Relaxed structures: ScGa3Al3N7

The amount of Si in ScGa3Al3N7 was varied, by putting it in place of one Ga atom (site 1 of 3) in cells of 56 and 28 atoms. In each cell the atoms and the lattice relaxed.

ScGa3Al3N7 (R3m), relaxed in BEEF-vdW (VASP):
{"group": "R3m", "cell": {"a": 2.992, "c": 51.173}, "sites": [["Al", "3a", 0, 0, 0.3565], ["Al", "3a", 0, 0, 0.4989], ["Al", "3a", 0, 0, 0.6442], ["Ga", "3a", 0, 0, 0.0701], ["Ga", "3a", 0, 0, 0.7852], ["Ga", "3a", 0, 0, 0.9305], ["N", "3a", 0, 0, 0.0005], ["N", "3a", 0, 0, 0.1432], ["N", "3a", 0, 0, 0.2887], ["N", "3a", 0, 0, 0.4277], ["N", "3a", 0, 0, 0.5736], ["N", "3a", 0, 0, 0.7122], ["N", "3a", 0, 0, 0.8545], ["Sc", "3a", 0, 0, 0.2142]]}

ScGa3Al3N7 (R3m), relaxed in HSE06 (our DFT code):
{"group": "R3m", "cell": {"a": 2.958, "c": 50.578}, "sites": [["Al", "3a", 0, 0, 0.3567], ["Al", "3a", 0, 0, 0.4987], ["Al", "3a", 0, 0, 0.6443], ["Ga", "3a", 0, 0, 0.0702], ["Ga", "3a", 0, 0, 0.7851], ["Ga", "3a", 0, 0, 0.9306], ["N", "3a", 0, 0, 0.0005], ["N", "3a", 0, 0, 0.1428], ["N", "3a", 0, 0, 0.2885], ["N", "3a", 0, 0, 0.4277], ["N", "3a", 0, 0, 0.5737], ["N", "3a", 0, 0, 0.7126], ["N", "3a", 0, 0, 0.8545], ["Sc", "3a", 0, 0, 0.2142]]}

Si substituting for Ga (site 1 of 3) in ScGa3Al3N7 (R3m), 8.33% Si, relaxed in r2SCAN (our DFT code):
{"group": "R3m", "cell": {"a": 5.897, "c": 50.725}, "sites": [["Al", "3a", 0, 0, 0.3551], ["Al", "3a", 0, 0, 0.5012], ["Al", "3a", 0, 0, 0.6433], ["Al", "9b", 0.0006, 0.5003, 0.5011], ["Al", "9b", 0.0011, 0.5005, 0.6432], ["Al", "9b", 0.1667, 0.3334, 0.6892], ["Ga", "3a", 0, 0, 0.2147], ["Ga", "3a", 0, 0, 0.9296], ["Ga", "9b", 0.0001, 0.5, 0.9297], ["Ga", "9b", 0.0001, 0.5, 0.2148], ["Ga", "9b", 0.001, 0.5005, 0.0695], ["N", "3a", 0, 0, 0.1461], ["N", "3a", 0, 0, 0.2878], ["N", "3a", 0, 0, 0.4255], ["N", "3a", 0, 0, 0.5726], ["N", "3a", 0, 0, 0.7114], ["N", "3a", 0, 0, 0.8574], ["N", "3a", 0, 0, 0.9995], ["N", "9b", 0.0001, 0.5, 0.5726], ["N", "9b", 0.0008, 0.5004, 0.2879], ["N", "9b", 0.0022, 0.5011, 0], ["N", "9b", 0.0165, 0.5083, 0.7124], ["N", "9b", 0.1669, 0.3339, 0.1907], ["N", "9b", 0.1678, 0.3356, 0.4791], ["N", "9b", 0.1763, 0.3525, 0.7574], ["Sc", "3a", 0, 0, 0.785], ["Sc", "9b", 0.1671, 0.3341, 0.1195], ["Si", "3a", 0, 0, 0.0699]]}

Si substituting for Ga (site 1 of 3) in ScGa3Al3N7 (R3m), 8.33% Si, relaxed in PBEsol (our DFT code):
{"group": "R3m", "cell": {"a": 5.899, "c": 50.692}, "sites": [["Al", "3a", 0, 0, 0.3554], ["Al", "3a", 0, 0, 0.501], ["Al", "3a", 0, 0, 0.6433], ["Al", "9b", 0.0001, 0.5, 0.3559], ["Al", "9b", 0.0007, 0.5003, 0.5009], ["Al", "9b", 0.0009, 0.5004, 0.6433], ["Ga", "3a", 0, 0, 0.2146], ["Ga", "3a", 0, 0, 0.9296], ["Ga", "9b", 0, 0.5, 0.9296], ["Ga", "9b", 0.0001, 0.5, 0.2147], ["Ga", "9b", 0.0008, 0.5004, 0.0697], ["N", "3a", 0, 0, 0.1459], ["N", "3a", 0, 0, 0.2878], ["N", "3a", 0, 0, 0.4258], ["N", "3a", 0, 0, 0.5726], ["N", "3a", 0, 0, 0.7115], ["N", "3a", 0, 0, 0.8572], ["N", "3a", 0, 0, 0.9996], ["N", "9b", 0.0001, 0.5, 0.5726], ["N", "9b", 0.0008, 0.5004, 0.2879], ["N", "9b", 0.0022, 0.5011, 0.0001], ["N", "9b", 0.017, 0.5085, 0.7125], ["N", "9b", 0.1669, 0.3339, 0.1905], ["N", "9b", 0.1679, 0.3358, 0.4788], ["N", "9b", 0.1764, 0.3528, 0.7576], ["Sc", "3a", 0, 0, 0.7848], ["Sc", "9b", 0.1671, 0.3341, 0.1195], ["Si", "3a", 0, 0, 0.07]]}

Si substituting for Ga (site 1 of 3) in ScGa3Al3N7 (R3m), 8.33% Si, relaxed in BEEF-vdW (VASP):
{"group": "R3m", "cell": {"a": 5.953, "c": 51.189}, "sites": [["Al", "3a", 0, 0, 0.3551], ["Al", "3a", 0, 0, 0.501], ["Al", "3a", 0, 0, 0.6434], ["Al", "9b", 0.0007, 0.5003, 0.5008], ["Al", "9b", 0.0012, 0.5006, 0.6434], ["Al", "9b", 0.1668, 0.3336, 0.6892], ["Ga", "3a", 0, 0, 0.2146], ["Ga", "3a", 0, 0, 0.9297], ["Ga", "9b", 0, 0.5, 0.9298], ["Ga", "9b", 0.0001, 0.5001, 0.2147], ["Ga", "9b", 0.0011, 0.5006, 0.0695], ["N", "3a", 0, 0, 0.146], ["N", "3a", 0, 0, 0.2882], ["N", "3a", 0, 0, 0.4257], ["N", "3a", 0, 0, 0.5726], ["N", "3a", 0, 0, 0.7112], ["N", "3a", 0, 0, 0.857], ["N", "3a", 0, 0, 0.9996], ["N", "9b", 0.0001, 0.5, 0.5726], ["N", "9b", 0.0009, 0.5005, 0.2882], ["N", "9b", 0.0024, 0.5012, 0.0002], ["N", "9b", 0.0177, 0.5089, 0.7123], ["N", "9b", 0.167, 0.3339, 0.1903], ["N", "9b", 0.1679, 0.3358, 0.4789], ["N", "9b", 0.1769, 0.3537, 0.7575], ["Sc", "3a", 0, 0, 0.7849], ["Sc", "9b", 0.1671, 0.3341, 0.1195], ["Si", "3a", 0, 0, 0.07]]}

Si substituting for Ga (site 1 of 3) in ScGa3Al3N7 (R3m), 8.33% Si, relaxed in r2SCAN+D3(BJ) (our DFT code):
{"group": "R3m", "cell": {"a": 5.875, "c": 50.54}, "sites": [["Al", "3a", 0, 0, 0.3552], ["Al", "3a", 0, 0, 0.5012], ["Al", "3a", 0, 0, 0.6433], ["Al", "9b", 0, 0.5, 0.3558], ["Al", "9b", 0.0006, 0.5003, 0.5011], ["Al", "9b", 0.001, 0.5005, 0.6432], ["Ga", "3a", 0, 0, 0.2148], ["Ga", "3a", 0, 0, 0.9296], ["Ga", "9b", 0, 0.5, 0.9297], ["Ga", "9b", 0.0001, 0.5, 0.2148], ["Ga", "9b", 0.0008, 0.5004, 0.0695], ["N", "3a", 0, 0, 0.1461], ["N", "3a", 0, 0, 0.2878], ["N", "3a", 0, 0, 0.4255], ["N", "3a", 0, 0, 0.5726], ["N", "3a", 0, 0, 0.7113], ["N", "3a", 0, 0, 0.8574], ["N", "3a", 0, 0, 0.9995], ["N", "9b", 0.0001, 0.5, 0.5726], ["N", "9b", 0.0008, 0.5004, 0.2879], ["N", "9b", 0.0022, 0.5011, 0], ["N", "9b", 0.0163, 0.5082, 0.7123], ["N", "9b", 0.1669, 0.3339, 0.1907], ["N", "9b", 0.1678, 0.3356, 0.4791], ["N", "9b", 0.1762, 0.3524, 0.7574], ["Sc", "3a", 0, 0, 0.785], ["Sc", "9b", 0.1671, 0.3341, 0.1195], ["Si", "3a", 0, 0, 0.0698]]}

Si substituting for Ga (site 1 of 3) in ScGa3Al3N7 (R3m), 8.33% Si, relaxed in HSE06 (our DFT code):
{"group": "R3m", "cell": {"a": 5.886, "c": 50.6}, "sites": [["Al", "3a", 0, 0, 0.3567], ["Al", "3a", 0, 0, 0.4988], ["Al", "3a", 0, 0, 0.6448], ["Al", "9b", 0.0001, 0.5, 0.6442], ["Al", "9b", 0.1669, 0.3338, 0.8324], ["Al", "9b", 0.1672, 0.3344, 0.6901], ["Ga", "3a", 0, 0, 0.0704], ["Ga", "3a", 0, 0, 0.7853], ["Ga", "9b", 0, 0.5, 0.7852], ["Ga", "9b", 0.1667, 0.3334, 0.4037], ["Ga", "9b", 0.1672, 0.3343, 0.2638], ["N", "3a", 0, 0, 0.0005], ["N", "3a", 0, 0, 0.1426], ["N", "3a", 0, 0, 0.2886], ["N", "3a", 0, 0, 0.4274], ["N", "3a", 0, 0, 0.5744], ["N", "3a", 0, 0, 0.7122], ["N", "3a", 0, 0, 0.8542], ["N", "9b", 0.0005, 0.5002, 0.1426], ["N", "9b", 0.0017, 0.5009, 0.8543], ["N", "9b", 0.0193, 0.5097, 0.5759], ["N", "9b", 0.1667, 0.3334, 0.7607], ["N", "9b", 0.1671, 0.3341, 0.0455], ["N", "9b", 0.1678, 0.3356, 0.3332], ["N", "9b", 0.1753, 0.3505, 0.6209], ["Sc", "3a", 0, 0, 0.215], ["Sc", "9b", 0.0007, 0.5004, 0.2139], ["Si", "3a", 0, 0, 0.9302]]}

Si substituting for Ga (site 1 of 3) in ScGa3Al3N7 (R3m), 16.7% Si, relaxed in r2SCAN (our DFT code):
28
Lattice="1.4679 2.5425 0 -2.9359 0 0 0 1.695 33.9855" pbc="T T T"
N -1.468 2.543 0.03
Al 0 1.695 1.185
N -1.468 0.848 2.333
Ga -1.468 2.543 3.567
N 0 1.695 4.798
Ga -1.468 0.848 6.015
N -1.468 2.543 7.266
Al 0 1.695 8.405
N -1.468 0.848 9.539
Sc -1.468 2.543 10.869
N 0 1.695 12.555
Si -1.468 0.848 13.451
N -1.468 2.543 14.602
Al 0 1.695 15.902
N -1.468 0.848 16.943
Al -1.468 2.543 18.231
N 0 1.695 19.26
Ga 0 3.39 20.619
N -1.468 2.543 21.742
Ga 0 1.695 23.074
N 0 3.39 24.219
Al -1.468 2.543 25.47
N 0 1.695 26.511
Sc 0 3.39 27.934
N -1.468 2.543 29.265
Ga 0 1.695 30.459
N 0 3.39 31.712
Al -1.468 2.543 32.848

Si substituting for Ga (site 1 of 3) in ScGa3Al3N7 (R3m), 16.7% Si, relaxed in PBEsol (our DFT code):
28
Lattice="1.4689 2.5442 0 -2.9378 0 0 0 1.6961 33.945" pbc="T T T"
N -1.469 2.544 0.029
Al 0 1.696 1.183
N -1.469 0.848 2.334
Ga -1.469 2.544 3.568
N 0 1.696 4.803
Ga -1.469 0.848 6.019
N -1.469 2.544 7.275
Al 0 1.696 8.411
N -1.469 0.848 9.55
Sc -1.469 2.544 10.866
N 0 1.696 12.515
Si -1.469 0.848 13.421
N -1.469 2.544 14.567
Al 0 1.696 15.87
N -1.469 0.848 16.914
Al -1.469 2.544 18.202
N 0 1.696 19.233
Ga 0 3.392 20.591
N -1.469 2.544 21.72
Ga 0 1.696 23.047
N 0 3.392 24.204
Al -1.469 2.544 25.444
N 0 1.696 26.496
Sc 0 3.392 27.897
N -1.469 2.544 29.218
Ga 0 1.696 30.411
N 0 3.392 31.668
Al -1.469 2.544 32.802

Si substituting for Ga (site 1 of 3) in ScGa3Al3N7 (R3m), 16.7% Si, relaxed in BEEF-vdW (VASP):
28
Lattice="1.4816 2.5662 0 -2.9632 0 0 0 1.7108 34.3131" pbc="T T T"
N -1.482 2.566 0.029
Al 0 1.711 1.187
N -1.482 0.855 2.341
Ga -1.482 2.566 3.593
N 0 1.711 4.847
Ga -1.482 0.855 6.078
N -1.482 2.566 7.359
Al 0 1.711 8.494
N -1.482 0.855 9.638
Sc -1.482 2.566 10.975
N 0 1.711 12.666
Si -1.482 0.855 13.58
N -1.482 2.566 14.728
Al 0 1.711 16.054
N -1.482 0.855 17.087
Al -1.482 2.566 18.402
N 0 1.711 19.418
Ga 0 3.422 20.818
N -1.482 2.566 21.953
Ga 0 1.711 23.309
N 0 3.422 24.481
Al -1.482 2.566 25.728
N 0 1.711 26.778
Sc 0 3.422 28.203
N -1.482 2.566 29.542
Ga 0 1.711 30.749
N 0 3.422 32.029
Al -1.482 2.566 33.162

Si substituting for Ga (site 1 of 3) in ScGa3Al3N7 (R3m), 16.7% Si, relaxed in r2SCAN+D3(BJ) (our DFT code):
28
Lattice="1.4623 2.5329 0 -2.9247 0 0 0 1.6886 33.8522" pbc="T T T"
N -1.462 2.533 0.03
Al 0 1.689 1.181
N -1.462 0.844 2.324
Ga -1.462 2.533 3.555
N 0 1.689 4.78
Ga -1.462 0.844 5.995
N -1.462 2.533 7.239
Al 0 1.689 8.375
N -1.462 0.844 9.503
Sc -1.462 2.533 10.831
N 0 1.689 12.507
Si -1.462 0.844 13.397
N -1.462 2.533 14.548
Al 0 1.689 15.836
N -1.462 0.844 16.878
Al -1.462 2.533 18.155
N 0 1.689 19.184
Ga 0 3.377 20.534
N -1.462 2.533 21.656
Ga 0 1.689 22.98
N 0 3.377 24.124
Al -1.462 2.533 25.366
N 0 1.689 26.406
Sc 0 3.377 27.823
N -1.462 2.533 29.149
Ga 0 1.689 30.341
N 0 3.377 31.587
Al -1.462 2.533 32.72
